Relaxed structures: Bi2OS2

The amount of Te in Bi2OS2 was varied, by putting it in place of one S atom (4-fold site) in cells of 20 and 10 atoms. In each cell the atoms and the lattice relaxed.

Bi2OS2 (P4/nmm), relaxed in rev-vdW-DF2 (CP2K):
{"group": "P4/nmm", "origin": 2, "cell": {"a": 4.006, "c": 14.014}, "sites": [["Bi", "2c", 0.25, 0.25, 0.3687], ["Bi", "2c", 0.25, 0.25, 0.9088], ["O", "2a", 0.25, 0.75, 0], ["S", "2c", 0.25, 0.25, 0.1876], ["S", "2c", 0.25, 0.25, 0.6055]]}

Te substituting for S (4-fold site) in Bi2OS2 (P4/nmm), 12.5% Te, relaxed in HSE06+D3 (VASP):
20
Lattice="-3.9465 3.9465 0 -3.9465 -3.9465 0 3.9465 0 14.7076" pbc="T T T"
Bi -5.92 0 1.173
Bi -1.973 0 1.185
S -3.947 -1.973 2.585
S -3.947 1.973 2.585
Bi -3.947 -1.973 5.079
Bi -3.947 1.973 5.079
S -1.973 0 5.543
Te -5.92 0 6.234
S 0 -1.973 9.166
S 0 1.973 9.166
Bi -1.973 0 9.517
Bi 1.973 0 9.618
S -1.973 0 12.011
S 1.973 0 12.112
Bi 0 -1.973 13.403
Bi 0 1.973 13.403
O -1.973 -1.969 14.657
O -3.942 0 14.657
O -0.005 0 14.657
O -1.973 1.969 14.657

Te substituting for S (4-fold site) in Bi2OS2 (P4/nmm), 12.5% Te, relaxed in rVV10 (our DFT code):
20
Lattice="-4.0316 4.0316 0 -4.0316 -4.0316 0 4.0316 0 14.7465" pbc="T T T"
Bi -6.047 0 1.215
Bi -2.016 0 1.22
S -4.032 -2.016 2.624
S -4.032 2.016 2.624
Bi -4.032 -2.016 5.171
Bi -4.032 2.016 5.171
S -2.016 0 5.705
Te -6.047 0 6.277
S 0 -2.016 9.044
S 0 2.016 9.044
Bi -2.016 0 9.425
Bi 2.016 0 9.616
S -2.016 0 11.989
S 2.016 0 12.158
Bi 0 -2.016 13.424
Bi 0 2.016 13.424
O -2.016 -2.009 14.707
O -4.025 0 14.707
O -0.006 0 14.707
O -2.016 2.009 14.707

Te substituting for S (4-fold site) in Bi2OS2 (P4/nmm), 12.5% Te, relaxed in r2SCAN+D3(BJ) (our DFT code):
20
Lattice="-3.9687 3.9687 0 -3.9687 -3.9687 0 3.9687 0 14.516" pbc="T T T"
Bi -5.953 0 1.179
Bi -1.984 0 1.187
S -3.969 -1.984 2.568
S -3.969 1.984 2.568
Bi -3.969 -1.984 5.07
Bi -3.969 1.984 5.07
S -1.984 0 5.54
Te -5.953 0 6.149
S 0 -1.984 8.986
S 0 1.984 8.986
Bi -1.984 0 9.307
Bi 1.984 0 9.471
S -1.984 0 11.82
S 1.984 0 11.971
Bi 0 -1.984 13.216
Bi 0 1.984 13.216
O -1.984 -1.978 14.472
O -3.962 0 14.472
O -0.007 0 14.472
O -1.984 1.978 14.472

Te substituting for S (4-fold site) in Bi2OS2 (P4/nmm), 12.5% Te, relaxed in rev-vdW-DF2 (CP2K):
20
Lattice="-4.0313 4.0313 0 -4.0313 -4.0313 0 4.0313 0 14.5817" pbc="T T T"
Bi -6.047 0 1.211
Bi -2.016 0 1.217
S -4.031 -2.016 2.594
S -4.031 2.016 2.594
Bi -4.031 -2.016 5.132
Bi -4.031 2.016 5.132
S -2.016 0 5.632
Te -6.047 0 6.202
S 0 -2.016 8.954
S 0 2.016 8.954
Bi -2.016 0 9.279
Bi 2.016 0 9.507
S -2.016 0 11.842
S 2.016 0 12.04
Bi 0 -2.016 13.26
Bi 0 2.016 13.26
O -2.016 -2.008 14.543
O -4.024 0 14.543
O -0.007 0 14.543
O -2.016 2.008 14.543

Te substituting for S (4-fold site) in Bi2OS2 (P4/nmm), 25% Te, relaxed in HSE06+D3 (VASP):
10
Lattice="3.9822 0 0 0 3.9822 0 0 0 14.876" pbc="T T T"
Bi 1.991 0 1.098
S 0 1.991 2.528
Bi 0 1.991 5.034
Te 1.991 0 6.175
S 0 1.991 9.421
Bi 1.991 0 9.721
S 1.991 0 12.219
Bi 0 1.991 13.518
O 0 0 14.771
O 1.991 1.991 14.771

Te substituting for S (4-fold site) in Bi2OS2 (P4/nmm), 25% Te, relaxed in rVV10 (our DFT code):
10
Lattice="4.0572 0 0 0 4.0572 0 0 0 15.1218" pbc="T T T"
Bi 2.029 0 1.135
S 0 2.029 2.567
Bi 0 2.029 5.129
Te 2.029 0 6.341
S 0 2.029 9.491
Bi 2.029 0 9.87
S 2.029 0 12.423
Bi 0 2.029 13.736
O 0 0 15.02
O 2.029 2.029 15.02

Te substituting for S (4-fold site) in Bi2OS2 (P4/nmm), 25% Te, relaxed in r2SCAN+D3(BJ) (our DFT code):
10
Lattice="3.9961 0 0 0 3.9961 0 0 0 14.8569" pbc="T T T"
Bi 1.998 0 1.101
S 0 1.998 2.514
Bi 0 1.998 5.031
Te 1.998 0 6.19
S 0 1.998 9.388
Bi 1.998 0 9.705
S 1.998 0 12.212
Bi 0 1.998 13.496
O 0 0 14.753
O 1.998 1.998 14.753

Te substituting for S (4-fold site) in Bi2OS2 (P4/nmm), 25% Te, relaxed in rev-vdW-DF2 (CP2K):
10
Lattice="4.0548 0 0 0 4.0548 0 0 0 15.0131" pbc="T T T"
Bi 2.027 0 1.126
S 0 2.027 2.54
Bi 0 2.027 5.094
Te 2.027 0 6.296
S 0 2.027 9.449
Bi 2.027 0 9.798
S 2.027 0 12.345
Bi 0 2.027 13.62
O 0 0 14.905
O 2.027 2.027 14.905
